Relaxed structures: In3Al5PAs7

In In3Al5PAs7, one Al atom in 15 (site 2 of 5) was replaced by Si, Zn or Ge. All runs used one cell of 48 atoms, in which the atoms and the lattice relaxed.

In3Al5PAs7 (Cm), relaxed in r2SCAN:
{"group": "Cm", "cell": {"a": 7.109, "b": 4.105, "c": 27.03, "beta": 95.02}, "sites": [["Al", "2a", 0.0013, 0, 0.004], ["Al", "2a", 0.1278, 0.5, 0.8834], ["Al", "2a", 0.2482, 0.5, 0.2448], ["Al", "2a", 0.3748, 0, 0.1245], ["Al", "2a", 0.4978, 0, 0.4935], ["As", "2a", 0.0281, 0.5, 0.5843], ["As", "2a", 0.0318, 0, 0.0954], ["As", "2a", 0.1583, 0.5, 0.9749], ["As", "2a", 0.2785, 0.5, 0.3354], ["As", "2a", 0.2849, 0, 0.8548], ["As", "2a", 0.4053, 0, 0.2159], ["As", "2a", 0.4064, 0.5, 0.7191], ["In", "2a", 0.1244, 0, 0.3731], ["In", "2a", 0.2522, 0, 0.7567], ["In", "2a", 0.374, 0.5, 0.6219], ["P", "2a", 0.1561, 0, 0.4683]]}

In3Al5PAs7 (Cm), relaxed in PBEsol:
{"group": "Cm", "cell": {"a": 7.097, "b": 4.098, "c": 26.953, "beta": 95.02}, "sites": [["Al", "2a", 0.0023, 0.5, 0.5067], ["Al", "2a", 0.1252, 0.5, 0.8755], ["Al", "2a", 0.2517, 0, 0.755], ["Al", "2a", 0.3723, 0, 0.1169], ["Al", "2a", 0.4987, 0.5, 0.9962], ["As", "2a", 0.0937, 0, 0.281], ["As", "2a", 0.0947, 0.5, 0.7839], ["As", "2a", 0.2152, 0.5, 0.1455], ["As", "2a", 0.2214, 0, 0.6642], ["As", "2a", 0.3418, 0, 0.0252], ["As", "2a", 0.4682, 0.5, 0.9045], ["As", "2a", 0.4719, 0, 0.4157], ["In", "2a", 0.1261, 0, 0.3782], ["In", "2a", 0.2478, 0.5, 0.2435], ["In", "2a", 0.3755, 0.5, 0.6265], ["P", "2a", 0.3439, 0.5, 0.5315]]}

Si substituting for Al (site 2 of 5) in In3Al5PAs7 (Cm), 1 in 15, relaxed in r2SCAN:
48
Lattice="-0.0027 7.1235 0.0006 6.1705 3.5594 -0.0006 2.062 -1.1905 -26.8682" pbc="T T T"
As 4.116 4.746 -26.211
As 6.171 8.306 -26.211
As 2.061 1.184 -26.138
Al 4.114 4.741 -23.771
Al 6.175 8.31 -23.771
Si 2.072 1.178 -23.724
As 2.058 3.533 -23.006
As 6.196 3.572 -23.007
As 4.098 7.13 -23.007
In 2.058 3.542 -20.342
In 6.187 3.567 -20.343
In 4.097 7.13 -20.341
As 4.126 2.379 -19.344
As 2.056 5.922 -19.343
As 6.159 5.94 -19.345
In 4.117 2.373 -16.71
In 2.057 5.932 -16.709
In 6.169 5.934 -16.711
As 2.058 1.186 -15.71
As 4.114 4.746 -15.704
As 6.17 8.308 -15.704
Al 2.059 1.185 -13.258
Al 4.114 4.746 -13.255
Al 6.17 8.308 -13.255
P 2.057 3.56 -12.583
P 6.172 3.559 -12.583
P 4.113 7.121 -12.582
In 2.057 3.559 -10.018
In 6.173 3.559 -10.019
In 4.114 7.121 -10.018
As 4.115 2.372 -9.007
As 2.056 5.934 -9.006
As 6.171 5.933 -9.002
Al 4.115 2.372 -6.567
Al 2.057 5.934 -6.567
Al 6.171 5.933 -6.562
As 2.061 1.184 -5.788
As 4.112 4.746 -5.788
As 6.17 8.31 -5.788
Al 2.063 1.183 -3.33
Al 4.111 4.744 -3.329
Al 6.171 8.312 -3.329
As 2.047 3.554 -2.544
As 6.172 3.57 -2.545
As 4.123 7.116 -2.545
Al 2.065 3.568 -0.088
Al 4.104 7.127 -0.089
Al 6.166 10.672 -0.088

Si substituting for Al (site 2 of 5) in In3Al5PAs7 (Cm), 1 in 15, relaxed in PBEsol:
48
Lattice="-0.0028 7.1112 0.0003 6.1598 3.5532 -0.0003 2.0564 -1.1872 -26.7829" pbc="T T T"
As 4.106 4.74 -26.127
As 6.158 8.294 -26.127
As 2.055 1.184 -26.048
Al 4.106 4.734 -23.69
Al 6.162 8.297 -23.69
Si 2.066 1.177 -23.639
As 2.052 3.522 -22.925
As 6.189 3.57 -22.926
As 4.084 7.122 -22.926
In 2.053 3.533 -20.274
In 6.178 3.564 -20.274
In 4.086 7.12 -20.273
As 4.12 2.377 -19.28
As 2.051 5.909 -19.279
As 6.145 5.932 -19.28
In 4.11 2.369 -16.656
In 2.053 5.922 -16.656
In 6.157 5.924 -16.656
As 2.053 1.184 -15.664
As 4.106 4.738 -15.656
As 6.159 8.294 -15.656
Al 2.054 1.183 -13.211
Al 4.106 4.738 -13.206
Al 6.159 8.293 -13.206
P 2.052 3.554 -12.549
P 6.161 3.553 -12.549
P 4.105 7.109 -12.548
In 2.052 3.553 -9.995
In 6.162 3.554 -9.996
In 4.106 7.108 -9.995
As 4.108 2.369 -8.99
As 2.052 5.924 -8.99
As 6.159 5.923 -8.984
Al 4.108 2.368 -6.551
Al 2.053 5.924 -6.55
Al 6.16 5.923 -6.543
As 2.057 1.182 -5.776
As 4.104 4.737 -5.775
As 6.159 8.297 -5.775
Al 2.06 1.181 -3.319
Al 4.102 4.736 -3.317
Al 6.16 8.299 -3.317
As 2.042 3.548 -2.537
As 6.161 3.566 -2.537
As 4.116 7.103 -2.537
Al 6.158 3.545 -0.082
Al 2.059 3.561 -0.082
Al 4.098 7.113 -0.083

Zn substituting for Al (site 2 of 5) in In3Al5PAs7 (Cm), 1 in 15, relaxed in r2SCAN:
48
Lattice="0.0027 7.0898 0.0002 6.1387 3.5472 -0.0002 2.0466 -1.1816 -27.0172" pbc="T T T"
As 2.05 1.18 -26.337
As 4.097 4.726 -26.333
As 6.144 8.272 -26.333
Zn 2.046 1.183 -23.883
Al 4.093 4.728 -23.857
Al 6.141 8.274 -23.857
As 2.049 3.545 -23.112
As 6.141 3.546 -23.113
As 4.097 7.09 -23.113
In 6.125 3.54 -20.514
In 2.047 3.561 -20.514
In 4.106 7.085 -20.514
As 4.083 2.358 -19.427
As 2.049 5.921 -19.427
As 6.151 5.904 -19.428
In 4.088 2.364 -16.826
In 2.047 5.913 -16.825
In 6.141 5.91 -16.826
As 2.046 1.183 -15.769
As 4.093 4.728 -15.778
As 6.14 8.274 -15.778
Al 2.046 1.183 -13.325
Al 4.093 4.728 -13.331
Al 6.14 8.274 -13.331
P 2.047 3.546 -12.644
P 6.138 3.547 -12.645
P 4.095 7.091 -12.644
In 2.047 3.547 -10.082
In 6.137 3.547 -10.082
In 4.093 7.092 -10.082
As 4.094 2.363 -9.046
As 2.05 5.908 -9.046
As 6.142 5.909 -9.05
Al 4.093 2.365 -6.59
Al 2.048 5.909 -6.59
Al 6.14 5.91 -6.594
As 2.046 1.182 -5.822
As 4.096 4.728 -5.823
As 6.141 8.272 -5.823
Al 2.044 1.184 -3.345
Al 4.097 4.729 -3.345
Al 6.141 8.27 -3.345
As 2.053 3.547 -2.572
As 6.14 3.541 -2.572
As 4.091 7.093 -2.572
Al 2.032 3.536 -0.095
Al 6.14 3.566 -0.095
Al 4.112 7.081 -0.094

Zn substituting for Al (site 2 of 5) in In3Al5PAs7 (Cm), 1 in 15, relaxed in PBEsol:
48
Lattice="0.0025 7.074 0.0003 6.1251 3.5392 -0.0003 2.0429 -1.1795 -26.9506" pbc="T T T"
As 2.047 1.176 -26.255
As 4.089 4.714 -26.261
As 6.132 8.252 -26.261
Zn 2.043 1.179 -23.815
Al 4.086 4.716 -23.786
Al 6.129 8.255 -23.786
As 2.046 3.522 -23.054
As 6.14 3.544 -23.054
As 4.077 7.08 -23.055
In 6.11 3.53 -20.463
In 2.043 3.555 -20.462
In 4.099 7.067 -20.463
As 4.073 2.352 -19.381
As 2.045 5.909 -19.381
As 6.14 5.889 -19.382
In 4.079 2.359 -16.788
In 2.042 5.9 -16.787
In 6.127 5.897 -16.789
As 2.041 1.18 -15.733
As 4.084 4.718 -15.742
As 6.127 8.255 -15.742
Al 2.041 1.18 -13.29
Al 4.084 4.718 -13.296
Al 6.126 8.255 -13.296
P 2.043 3.539 -12.618
P 6.125 3.538 -12.619
P 4.086 7.075 -12.618
In 2.042 3.54 -10.069
In 6.123 3.538 -10.069
In 4.084 7.076 -10.069
As 4.084 2.358 -9.032
As 2.045 5.896 -9.032
As 6.128 5.896 -9.036
Al 4.084 2.359 -6.577
Al 2.044 5.896 -6.577
Al 6.126 5.897 -6.582
As 2.042 1.18 -5.81
As 4.087 4.717 -5.811
As 6.128 8.253 -5.811
Al 2.04 1.181 -3.334
Al 4.089 4.719 -3.335
Al 6.128 8.251 -3.335
As 2.049 3.539 -2.563
As 6.127 3.532 -2.563
As 4.082 7.077 -2.562
Al 2.027 3.527 -0.088
Al 6.127 3.558 -0.088
Al 4.104 7.064 -0.087

Ge substituting for Al (site 2 of 5) in In3Al5PAs7 (Cm), 1 in 15, relaxed in r2SCAN:
48
Lattice="0.0008 7.1334 -0.0004 6.1773 3.5674 0.0004 2.0562 -1.1871 -26.9228" pbc="T T T"
As 2.057 1.19 -26.271
As 4.116 4.758 -26.266
As 6.175 8.324 -26.266
Ge 2.056 1.191 -23.755
Al 4.115 4.76 -23.813
Al 6.173 8.324 -23.813
As 6.116 3.534 -23.01
As 2.057 3.637 -23.01
As 4.173 7.102 -23.008
In 2.057 3.571 -20.358
In 6.173 3.567 -20.358
In 4.118 7.134 -20.357
As 4.114 2.378 -19.359
As 2.057 5.949 -19.359
As 6.178 5.945 -19.359
In 4.115 2.378 -16.728
In 2.058 5.948 -16.729
In 6.178 5.945 -16.729
As 2.058 1.19 -15.723
As 4.117 4.757 -15.729
As 6.176 8.324 -15.729
Al 2.058 1.19 -13.276
Al 4.117 4.757 -13.279
Al 6.176 8.324 -13.279
P 2.058 3.568 -12.606
P 6.176 3.568 -12.605
P 4.118 7.134 -12.605
In 2.058 3.568 -10.041
In 6.176 3.568 -10.041
In 4.118 7.134 -10.041
As 4.117 2.378 -9.032
As 2.059 5.945 -9.032
As 6.177 5.945 -9.031
Al 4.118 2.378 -6.592
Al 2.059 5.945 -6.592
Al 6.177 5.945 -6.59
As 2.06 1.189 -5.816
As 4.118 4.756 -5.816
As 6.178 8.324 -5.816
Al 2.06 1.189 -3.357
Al 4.118 4.756 -3.357
Al 6.178 8.324 -3.357
As 2.056 3.565 -2.574
As 6.177 3.571 -2.573
As 4.122 7.132 -2.574
Al 2.069 3.572 -0.115
Al 4.11 7.139 -0.115
Al 6.178 10.69 -0.115

Ge substituting for Al (site 2 of 5) in In3Al5PAs7 (Cm), 1 in 15, relaxed in PBEsol:
48
Lattice="0.0008 7.122 -0.0006 6.1674 3.5617 0.0006 2.0514 -1.1844 -26.8418" pbc="T T T"
As 2.052 1.19 -26.183
As 4.108 4.751 -26.188
As 6.164 8.312 -26.188
Ge 2.051 1.19 -23.679
Al 4.108 4.753 -23.739
Al 6.162 8.311 -23.739
As 6.117 3.537 -22.935
As 2.053 3.617 -22.936
As 4.153 7.099 -22.934
In 2.053 3.562 -20.291
In 6.165 3.564 -20.291
In 4.108 7.125 -20.289
As 4.108 2.377 -19.298
As 2.053 5.937 -19.299
As 6.165 5.937 -19.298
In 4.108 2.375 -16.675
In 2.054 5.937 -16.676
In 6.167 5.936 -16.676
As 2.054 1.188 -15.678
As 4.11 4.75 -15.682
As 6.166 8.311 -15.682
Al 2.054 1.188 -13.229
Al 4.11 4.75 -13.232
Al 6.166 8.311 -13.232
P 2.054 3.563 -12.573
P 6.165 3.562 -12.572
P 4.111 7.123 -12.572
In 2.054 3.562 -10.019
In 6.166 3.563 -10.019
In 4.111 7.123 -10.019
As 4.11 2.375 -9.016
As 2.055 5.936 -9.016
As 6.167 5.936 -9.014
Al 4.111 2.375 -6.576
Al 2.056 5.936 -6.576
Al 6.167 5.936 -6.573
As 2.056 1.187 -5.805
As 4.11 4.748 -5.805
As 6.167 8.311 -5.805
Al 2.057 1.187 -3.346
Al 4.11 4.748 -3.346
Al 6.168 8.311 -3.346
As 2.051 3.559 -2.566
As 6.167 3.567 -2.566
As 4.117 7.12 -2.567
Al 2.065 3.566 -0.109
Al 6.167 3.552 -0.108
Al 4.104 7.128 -0.11
